CdCuGe2P3As (P1)

CdCuGe2P3As was built from Hg2Ge2P3As (C2) by replacing 50% of the Hg by Zn in an ordered pattern, then replacing Zn by Cd, then replacing Hg by Cu.

How was it computed?
The geometry is from r2SCAN (VASP, 500 eV cutoff). Values from PBEsol (VASP) and the machine-learned potential MACE-MPA-0 follow a separate relaxation.

Computing times, on virtual CPUs of a shared Intel Xeon server
Method | k-points | One run
r2SCAN (VASP) | 7×7×7 | 5.9 min on 16 CPUs
PBEsol (VASP) | 7×7×7 | 3.3 min on 8 CPUs
HSE06 (VASP) | 6×6×6 | 66 min on 16 CPUs
MACE-MPA-0 | n/a | under 1 s on 1 CPU
One run is the wall time to compute the 8-atom cell from scratch, at fixed geometry with those k-points, plus any analysis of its bands, orbitals and charges, which differs between methods. HSE06 (VASP) takes its exact exchange from every second k-point along each axis.

The formation energy's elemental references include orthorhombic P. Optical values are for the mean permittivity over polarisations, from direct transitions, broadened by 0.1 eV or more, and lack excitons, local fields and phonons. They have a k-mesh of their own (10×10×10), which can leave them a few per cent off. Free electrons have Gaussian fillings of 0.2 eV here, and an assumed damping of 0.1 eV. In tests on known metals, the reflectance of orange or red light was typically 5 points off, but up to 30 in coloured ones such as copper and gold. In tests on known crystals, the index and extinction at 193 nm were typically 0.1 off, and at times 0.6.

Where are the atoms?
The crystal is triclinic (P1). Its primitive cell in fractional coordinates:
a, b, c = 6.695, 6.67, 5.609 Å; α, β, γ = 114.32°, 114.49°, 49.19°
P 0.7428 0.2379 0.4697
P 0.0014 0.5166 0.2708
P 0.542 0.9771 0.7481
Ge 0.643 0.612 0.3821
Ge 0.3899 0.3586 0.6185
As 0.2536 0.7272 0.0112
Cd 0.1318 0.1283 0.87
Cu 0.8673 0.8704 0.1295

What is known of its stability?
At 0 K, MACE-MPA-0 finds no imaginary vibration in a supercell of 64 atoms.

What does the calculation predict?
Property | r2SCAN | PBEsol | MACE-MPA-0
Formation energy (eV/atom) | −0.082 | −0.032 | −0.081
Volume per atom (Å³) | 21.11 | 20.86 | 21.76
Reflectance at 589 nm (%) | 33.3 | 36.7 | n/a
Refractive index at 589 nm | 3.39 | 3.48 | n/a
Extinction coefficient at 193 nm | 2.36 | 2.43 | n/a
Bulk modulus (GPa) | n/a | n/a | 64

It has no band gap in r2SCAN. It has none in HSE06 either.